Crystal record: Cu2CdSiSe4 (Ama2)

Cu2CdSiSe4 was built from Cu2CdSiS4 (I-42m) by rearranging the Si and Cu atoms into a pattern of space group Ama2, then replacing S by Se.

r2SCAN: meta-GGA DFT (our DFT code), gave the structure
PBEsol: plane-wave DFT (our DFT code), relaxed for itself
MACE-MPA-0: machine-learned potential, relaxed for itself

Computing times, on virtual CPUs of a shared AMD EPYC server
Method | k-points | One run
r2SCAN (our DFT code) | 5×5×4 | 2.4 min on 2 CPUs
r2SCAN (GPAW) | 5×5×4 | not given
PBEsol (our DFT code) | 5×5×4 | 3.5 min on 1 CPU
SCAN+rVV10 (VASP) | 5×5×4 | not given
r2SCAN (our DFT code, second run) | 5×5×4 | 1.7 min on 2 CPUs
HSE06 (our DFT code) | 3×3×2 | 2.8 min on 2 CPUs
MACE-MPA-0 | n/a | under 1 s on 1 CPU
One run is the wall time to compute the 16-atom cell from scratch, at fixed geometry with those k-points, plus any analysis of its bands, orbitals and charges, which differs between methods.

The density of states is a broadened average over interpolated bands, and can be 20% or more from the value at the Fermi level itself.

The crystal is orthorhombic (Ama2). Its primitive cell in POSCAR format:
Cu2CdSiSe4
1.0
-2.8061 2.8061 5.5598
2.8061 -2.8061 5.5598
5.8586 5.8586 0
Cu Se Si Cd
4 8 2 2
Direct
0.5291 0.4827 0
0.9827 0.0291 0.5
0.5072 0.0072 0.75
0.5072 0.0072 0.25
0.1309 0.5995 0
0.627 0.0825 0.5
0.1263 0.1412 0.2667
0.6412 0.6263 0.7667
0.5825 0.127 0
0.0995 0.6309 0.5
0.6412 0.6263 0.2333
0.1263 0.1412 0.7333
0.9989 0.4989 0.25
0.9989 0.4989 0.75
0.9733 0.0277 0
0.5277 0.4733 0.5

At 0 K, PBEsol finds no imaginary vibration at the zone centre, though MACE-MPA-0 finds it unstable, with imaginary vibration at the zone centre (down to 81i cm⁻¹).

Property | r2SCAN | PBEsol | MACE-MPA-0
Formation energy (eV/atom) | −0.348 | −0.256 | −0.281
Volume per atom (Å³) | 22.85 | 22.25 | 23.65
Bulk modulus (GPa) | n/a | 63 | n/a
Density of states within 0.4 eV of E_F (states/eV per atom) | 0.34 | 0.35 | n/a
Shear modulus (GPa) | n/a | 19 | n/a

It has no band gap in r2SCAN, and the states at the Fermi level are mainly Se p and Cu d.